Relaxed structures: HfTiO4

Films of HfTiO4 with (001) faces were cut to different thicknesses. Each has the bulk's composition, and bare surfaces. Indices refer to the conventional cell of the ordered crystal (C2/m). The in-plane lattice was held at the bulk's, and all atoms relaxed.

The (001) surface of HfTiO4 (C2/m), 6.5 Å film, relaxed in PBEsol (VASP):
12
Lattice="6.5857 0 0 -1.1225 3.6776 0 0 0 17.7559" pbc="T T F"
O 3.699 3.139 6.498
O 1.914 0.584 6.598
O -0.215 1.944 6.768
Hf 1.84 2.572 7.026
Ti 5.355 3.645 7.027
O 5.28 3.622 8.81
O 1.965 2.61 8.946
Ti 1.889 2.587 10.729
Hf 5.404 3.66 10.73
O 1.997 0.61 10.988
O -0.132 1.97 11.158
O 3.546 3.092 11.258

The (001) surface of HfTiO4 (C2/m), 12.9 Å film, relaxed in r2SCAN (VASP):
24
Lattice="6.6008 0.0014 0 -1.1243 3.6835 0 0 0 24.2166" pbc="T T F"
O 3.7 3.143 6.476
O 1.924 0.587 6.612
O -0.214 1.948 6.742
Hf 1.851 2.578 7.036
Ti 5.364 3.651 6.991
O 5.282 3.625 8.781
O 1.982 2.618 8.959
Hf 0.02 0.006 10.7
O 2.034 0.621 10.839
Ti 1.931 2.603 10.77
O -0.129 1.974 11.172
O 3.628 3.121 11.259
O 0.07 0.021 13.044
O 1.79 2.56 12.957
O 4.508 1.376 13.378
Ti 3.486 3.077 13.446
Hf -0.079 1.989 13.517
O 3.436 3.062 15.258
O 0.136 2.055 15.436
Ti 0.053 2.03 17.225
Hf 3.567 3.102 17.181
O 0.155 0.047 17.474
O 4.618 1.41 17.604
O 1.718 2.538 17.741

The (001) surface of HfTiO4 (C2/m), 19.4 Å film, relaxed in r2SCAN (VASP):
36
Lattice="6.6008 0.0014 0 -1.1243 3.6835 0 0 0 30.6773" pbc="T T F"
O 3.716 3.147 6.47
O 1.94 0.592 6.604
O -0.199 1.953 6.733
Hf 1.866 2.583 7.025
Ti 5.38 3.655 6.985
O 5.298 3.63 8.773
O 1.995 2.622 8.949
Hf 0.033 0.01 10.694
O 2.046 0.625 10.828
Ti 1.938 2.605 10.758
O -0.115 1.978 11.16
O 3.638 3.124 11.249
O 1.798 2.562 12.948
O 0.085 0.026 13.037
O 4.522 1.38 13.365
Ti 3.498 3.081 13.417
Hf -0.066 1.993 13.525
O 3.437 3.062 15.232
O 0.136 2.055 15.445
Hf 3.638 3.124 17.152
O 0.175 0.053 17.312
Ti 0.074 2.036 17.261
O 4.612 1.408 17.64
O 1.774 2.555 17.73
O -0.065 1.993 19.429
O 3.687 3.139 19.517
O 2.65 0.809 19.849
Ti 1.635 2.512 19.919
Hf 4.664 1.424 19.984
O 1.578 2.495 21.729
O 4.875 1.488 21.904
Ti 4.793 1.463 23.693
Hf 1.706 2.534 23.652
O 3.771 3.164 23.944
O 2.757 0.841 24.074
O -0.143 1.97 24.207

The (001) surface of HfTiO4 (C2/m), 19.4 Å film, relaxed in PBEsol (VASP):
36
Lattice="6.5857 0 0 -1.1225 3.6776 0 0 0 30.6773" pbc="T T F"
O 3.723 3.146 6.487
O 1.947 0.594 6.605
O -0.183 1.954 6.751
Hf 1.871 2.581 7.04
Ti 5.384 3.653 6.998
O 5.298 3.627 8.782
O 1.994 2.619 8.964
Hf 0.042 0.013 10.704
O 2.05 0.626 10.839
Ti 1.936 2.601 10.77
O -0.108 1.977 11.176
O 3.632 3.119 11.253
O 0.088 0.027 13.032
O 1.8 2.56 12.955
O 4.514 1.378 13.366
Ti 3.497 3.077 13.417
Hf -0.066 1.99 13.525
O 3.434 3.058 15.228
O 0.129 2.049 15.45
Hf 3.629 3.118 17.152
O 0.172 0.052 17.312
Ti 0.066 2.03 17.26
O 4.597 1.403 17.645
O 1.763 2.548 17.723
O -0.069 1.989 19.424
O 3.671 3.13 19.501
O 2.636 0.805 19.838
Ti 1.627 2.507 19.908
Hf 4.643 1.417 19.973
O 1.569 2.489 21.713
O 4.851 1.481 21.896
Hf 1.692 2.527 23.638
Ti 4.765 1.454 23.679
O 3.746 3.154 23.927
O 2.738 0.836 24.073
O -0.16 1.961 24.19
